Relaxed structures: IrCo2

Biaxial strain was applied to IrCo2 in the (0001) plane. Positive strain is tensile. The atoms and the rest of the lattice relaxed, so that the only stress is the imposed one.

IrCo2 (P3m1), -1% biaxial strain in the (0001) plane, spin-polarized, relaxed in PBE (VASP):
{"group": "P3m1", "cell": {"a": 2.617, "c": 12.364}, "sites": [["Co", "1a", 0, 0, 0.9987], ["Co", "1b", "1/3", "2/3", 0.157], ["Co", "1b", "1/3", "2/3", 0.5011], ["Co", "1b", "1/3", "2/3", 0.8419], ["Ir", "1a", 0, 0, 0.3301], ["Ir", "1a", 0, 0, 0.6712]]}

IrCo2 (P3m1), -2% biaxial strain in the (0001) plane, spin-polarized, relaxed in PBE (VASP):
{"group": "P3m1", "cell": {"a": 2.591, "c": 12.442}, "sites": [["Co", "1a", 0, 0, 0.0013], ["Co", "1c", "2/3", "1/3", 0.158], ["Co", "1c", "2/3", "1/3", 0.4989], ["Co", "1c", "2/3", "1/3", 0.8431], ["Ir", "1a", 0, 0, 0.3289], ["Ir", "1a", 0, 0, 0.6699]]}

IrCo2 (P3m1), -3% biaxial strain in the (0001) plane, spin-polarized, relaxed in PBE (VASP):
{"group": "P3m1", "cell": {"a": 2.564, "c": 12.518}, "sites": [["Co", "1a", 0, 0, 0.0013], ["Co", "1b", "1/3", "2/3", 0.1579], ["Co", "1b", "1/3", "2/3", 0.4988], ["Co", "1b", "1/3", "2/3", 0.8432], ["Ir", "1a", 0, 0, 0.3289], ["Ir", "1a", 0, 0, 0.6699]]}

IrCo2 (P3m1), -3% biaxial strain in the (0001) plane, other dimensions held, spin-polarized, relaxed in PBE (VASP):
{"group": "P3m1", "cell": {"a": 2.564, "c": 12.291}, "sites": [["Co", "1a", 0, 0, 0.0012], ["Co", "1b", "1/3", "2/3", 0.1574], ["Co", "1b", "1/3", "2/3", 0.4989], ["Co", "1b", "1/3", "2/3", 0.8435], ["Ir", "1a", 0, 0, 0.3287], ["Ir", "1a", 0, 0, 0.6703]]}
